Relaxed structures: Ti3Pt

In Ti3Pt, a fraction x of the Ti atoms was replaced by V. Every composition used one cell of 8 atoms with 6 of these sites, and the atoms and the lattice relaxed.

Ti3Pt (Pm-3n), relaxed in rev-vdW-DF2 (VASP):
{"group": "Pm-3n", "cell": {"a": 5.008}, "sites": [["Pt", "2a", 0, 0, 0], ["Ti", "6c", 0, 0.5, 0.25]]}

Ti3Pt (Pm-3n), relaxed in r2SCAN-L (VASP):
{"group": "Pm-3n", "cell": {"a": 5.035}, "sites": [["Pt", "2a", 0, 0, 0], ["Ti", "6c", 0, 0.5, 0.25]]}

Ti3Pt (Pm-3n), relaxed in r2SCAN+rVV10 (our DFT code):
{"group": "Pm-3n", "cell": {"a": 5.007}, "sites": [["Pt", "2a", 0, 0, 0], ["Ti", "6c", 0, 0.5, 0.25]]}

Ti3Pt (Pm-3n), relaxed in HSE03 (our DFT code):
{"group": "Pm-3n", "cell": {"a": 5.014}, "sites": [["Pt", "2a", 0, 0, 0], ["Ti", "6c", 0, 0.5, 0.25]]}

Ti3Pt (Pm-3n), relaxed in HSE06 (our DFT code):
{"group": "Pm-3n", "cell": {"a": 5.01}, "sites": [["Pt", "2a", 0, 0, 0], ["Ti", "6c", 0, 0.5, 0.25]]}

Ti3Pt (Pm-3n), relaxed in vdW-DF-cx (SIESTA):
{"group": "Pm-3n", "cell": {"a": 4.996}, "sites": [["Pt", "2a", 0, 0, 0], ["Ti", "6c", 0, 0.5, 0.25]]}

Ti2VPt (Ama2), relaxed in PBEsol (our DFT code):
{"group": "Ama2", "cell": {"a": 4.921, "b": 6.919, "c": 6.917}, "sites": [["Pt", "4b", 0.25, 0.2483, 0.75], ["Ti", "4a", 0, 0, 0.5008], ["Ti", "4b", 0.25, 0.1247, 0.1239], ["V", "4b", 0.25, 0.376, 0.3753]]}

Ti2VPt (Ama2), relaxed in r2SCAN+rVV10 (our DFT code):
{"group": "Ama2", "cell": {"a": 4.948, "b": 6.945, "c": 6.944}, "sites": [["Pt", "4b", 0.25, 0.2482, 0.7499], ["Ti", "4a", 0, 0, 0.5006], ["Ti", "4b", 0.25, 0.1248, 0.124], ["V", "4b", 0.25, 0.3763, 0.3754]]}

Ti2VPt (Ama2), relaxed in HSE06 (our DFT code):
{"group": "Ama2", "cell": {"a": 4.968, "b": 6.925, "c": 6.94}, "sites": [["Pt", "4b", 0.25, 0.2469, 0.7498], ["Ti", "4a", 0, 0, 0.4996], ["Ti", "4b", 0.25, 0.1251, 0.1249], ["V", "4b", 0.25, 0.3759, 0.3757]]}

Ti3V3Pt2 (R32), relaxed in PBEsol (our DFT code):
{"group": "R32", "cell": {"a": 6.876, "c": 8.426}, "sites": [["Pt", "6c", 0, 0, 0.2485], ["Ti", "9e", 0, 0.2507, 0.5], ["V", "9d", 0, 0.7507, 0]]}

Ti3V3Pt2 (R32), relaxed in rev-vdW-DF2 (VASP):
{"group": "R32", "cell": {"a": 6.914, "c": 8.473}, "sites": [["Pt", "6c", 0, 0, 0.2486], ["Ti", "9e", 0, 0.2507, 0.5], ["V", "9d", 0, 0.7507, 0]]}

Ti3V3Pt2 (R32), relaxed in r2SCAN-L (VASP):
{"group": "R32", "cell": {"a": 6.946, "c": 8.513}, "sites": [["Pt", "6c", 0, 0, 0.2488], ["Ti", "9e", 0, 0.2509, 0.5], ["V", "9d", 0, 0.751, 0]]}

Ti3V3Pt2 (R32), relaxed in r2SCAN+rVV10 (our DFT code):
{"group": "R32", "cell": {"a": 6.905, "c": 8.458}, "sites": [["Pt", "6c", 0, 0, 0.2483], ["Ti", "9e", 0, 0.2506, 0.5], ["V", "9d", 0, 0.7505, 0]]}

Ti3V3Pt2 (R32), relaxed in HSE03 (our DFT code):
{"group": "R32", "cell": {"a": 6.909, "c": 8.453}, "sites": [["Pt", "6c", 0, 0, 0.2471], ["Ti", "9e", 0, 0.2501, 0.5], ["V", "9d", 0, 0.7499, 0]]}

Ti3V3Pt2 (R32), relaxed in HSE06 (our DFT code):
{"group": "R32", "cell": {"a": 6.905, "c": 8.446}, "sites": [["Pt", "6c", 0, 0, 0.2469], ["Ti", "9e", 0, 0.25, 0.5], ["V", "9d", 0, 0.7497, 0]]}

Ti3V3Pt2 (R32), relaxed in vdW-DF-cx (SIESTA):
{"group": "R32", "cell": {"a": 6.897, "c": 8.455}, "sites": [["Pt", "6c", 0, 0, 0.2489], ["Ti", "9e", 0, 0.2509, 0.5], ["V", "9d", 0, 0.7511, 0]]}

TiV5Pt2 (P-4m2), relaxed in PBEsol (our DFT code):
{"group": "P-4m2", "cell": {"a": 4.786, "c": 4.799}, "sites": [["Pt", "2g", 0, 0.5, 0.2483], ["Ti", "1b", 0.5, 0.5, 0], ["V", "1c", 0.5, 0.5, 0.5], ["V", "4j", 0, 0.2498, 0.7463]]}

TiV5Pt2 (P-4m2), relaxed in r2SCAN+rVV10 (our DFT code):
{"group": "P-4m2", "cell": {"a": 4.802, "c": 4.819}, "sites": [["Pt", "2g", 0, 0.5, 0.2484], ["Ti", "1b", 0.5, 0.5, 0], ["V", "1c", 0.5, 0.5, 0.5], ["V", "4j", 0, 0.2497, 0.7464]]}

TiV5Pt2 (P-4m2), relaxed in HSE06 (our DFT code):
{"group": "P-4m2", "cell": {"a": 4.792, "c": 4.822}, "sites": [["Pt", "2g", 0, 0.5, 0.2506], ["Ti", "1b", 0.5, 0.5, 0], ["V", "1c", 0.5, 0.5, 0.5], ["V", "4j", 0, 0.2498, 0.7478]]}

V3Pt (Pm-3n), relaxed in r2SCAN (our DFT code):
{"group": "Pm-3n", "cell": {"a": 4.783}, "sites": [["Pt", "2a", 0, 0, 0], ["V", "6c", 0, 0.5, 0.25]]}

V3Pt (Pm-3n), relaxed in rev-vdW-DF2 (VASP):
{"group": "Pm-3n", "cell": {"a": 4.781}, "sites": [["Pt", "2a", 0, 0, 0], ["V", "6c", 0, 0.5, 0.25]]}

V3Pt (Pm-3n), relaxed in r2SCAN+rVV10 (our DFT code):
{"group": "Pm-3n", "cell": {"a": 4.77}, "sites": [["Pt", "2a", 0, 0, 0], ["V", "6c", 0, 0.5, 0.25]]}

V3Pt (Pm-3n), relaxed in HSE03 (our DFT code):
{"group": "Pm-3n", "cell": {"a": 4.767}, "sites": [["Pt", "2a", 0, 0, 0], ["V", "6c", 0, 0.5, 0.25]]}

V3Pt (Pm-3n), relaxed in HSE06 (our DFT code):
{"group": "Pm-3n", "cell": {"a": 4.764}, "sites": [["Pt", "2a", 0, 0, 0], ["V", "6c", 0, 0.5, 0.25]]}

V3Pt (Pm-3n), relaxed in vdW-DF-cx (SIESTA):
{"group": "Pm-3n", "cell": {"a": 4.772}, "sites": [["Pt", "2a", 0, 0, 0], ["V", "6c", 0, 0.5, 0.25]]}
